Relaxed structures: Ta3Nb2C5

The amount of Hf in Ta3Nb2C5 was varied, by putting it in place of one Ta atom (site 2 of 2) in cells of 30 and 20 atoms. In each cell the atoms and the lattice relaxed.

Hf substituting for Ta (site 2 of 2) in Ta3Nb2C5 (C2/m), 11.1% Hf, relaxed in r2SCAN (VASP):
{"group": "C2/m", "cell": {"a": 10.026, "b": 13.44, "c": 7.089, "beta": 134.98}, "sites": [["C", "2b", 0, 0.5, 0], ["C", "4g", 0, 0.1686, 0], ["C", "4i", 0.0978, 0, 0.4027], ["C", "4i", 0.1988, 0.5, 0.7998], ["C", "8j", 0.098, 0.3336, 0.3987], ["C", "8j", 0.2035, 0.1666, 0.805], ["Hf", "2a", 0, 0, 0], ["Nb", "4i", 0.0995, 0.5, 0.3985], ["Nb", "8j", 0.1, 0.1671, 0.4026], ["Ta", "4g", 0, 0.3339, 0], ["Ta", "4i", 0.2025, 0, 0.801], ["Ta", "8j", 0.2011, 0.333, 0.8003]]}

Hf substituting for Ta (site 2 of 2) in Ta3Nb2C5 (C2/m), 11.1% Hf, relaxed in PBEsol (VASP):
{"group": "C2/m", "cell": {"a": 9.964, "b": 13.357, "c": 7.046, "beta": 134.98}, "sites": [["C", "2b", 0, 0.5, 0], ["C", "4g", 0, 0.1687, 0], ["C", "4i", 0.0984, 0, 0.4031], ["C", "4i", 0.1981, 0.5, 0.799], ["C", "8j", 0.0985, 0.3335, 0.3989], ["C", "8j", 0.2027, 0.1666, 0.8038], ["Hf", "2a", 0, 0, 0], ["Nb", "4i", 0.1001, 0.5, 0.3995], ["Nb", "8j", 0.0999, 0.1669, 0.4018], ["Ta", "4g", 0, 0.3341, 0], ["Ta", "4i", 0.2022, 0, 0.8015], ["Ta", "8j", 0.2007, 0.3331, 0.7998]]}

Hf substituting for Ta (site 2 of 2) in Ta3Nb2C5 (C2/m), 16.7% Hf, relaxed in r2SCAN (VASP):
{"group": "P-1", "cell": {"a": 5.495, "b": 5.498, "c": 8.393, "alpha": 102.6, "beta": 109.11, "gamma": 99.57}, "sites": [["C", "2i", 0.0005, 0.2524, 0.2522], ["C", "2i", 0.2023, 0.252, 0.65], ["C", "2i", 0.2074, 0.7497, 0.1526], ["C", "2i", 0.3964, 0.7462, 0.5496], ["C", "2i", 0.403, 0.2498, 0.0514], ["Hf", "1a", 0, 0, 0], ["Nb", "2i", 0.1996, 0.4987, 0.8996], ["Nb", "2i", 0.2025, 0.0012, 0.4011], ["Ta", "1g", 0, 0.5, 0.5], ["Ta", "2i", 0.397, 0.9987, 0.7978], ["Ta", "2i", 0.3977, 0.4997, 0.3008]]}

Hf substituting for Ta (site 2 of 2) in Ta3Nb2C5 (C2/m), 16.7% Hf, relaxed in PBEsol (VASP):
{"group": "P-1", "cell": {"a": 5.461, "b": 5.463, "c": 8.341, "alpha": 70.91, "beta": 70.9, "gamma": 80.42}, "sites": [["C", "2i", 0.054, 0.2508, 0.1525], ["C", "2i", 0.1525, 0.7472, 0.4505], ["C", "2i", 0.2518, 0.2524, 0.7477], ["C", "2i", 0.3522, 0.7494, 0.0512], ["C", "2i", 0.4484, 0.2515, 0.3502], ["Hf", "1a", 0, 0, 0], ["Nb", "2i", 0.199, 0.0008, 0.5991], ["Nb", "2i", 0.2996, 0.5012, 0.8996], ["Ta", "1h", 0.5, 0.5, 0.5], ["Ta", "2i", 0.098, 0.5006, 0.3006], ["Ta", "2i", 0.4011, 0.9991, 0.2017]]}
